Relaxed structures: CdHgS2

In CdHgS2, every Cd atom was replaced by Mg, Mn or Pb. Each began in the structure of CdHgS2, and the atoms and the lattice relaxed within its symmetry.

MgHgS2 (P-4m2), relaxed in PBE:
{"group": "P-4m2", "cell": {"a": 4.156, "c": 5.76}, "sites": [["Hg", "1c", 0.5, 0.5, 0.5], ["Mg", "1a", 0, 0, 0], ["S", "2g", 0, 0.5, 0.7675]]}

MgHgS2 (P-4m2), held on the lattice of CdHgS2, relaxed in PBE:
{"group": "P-4m2", "cell": {"a": 4.22, "c": 5.941}, "sites": [["Hg", "1c", 0.5, 0.5, 0.5], ["Mg", "1a", 0, 0, 0], ["S", "2g", 0, 0.5, 0.7665]]}
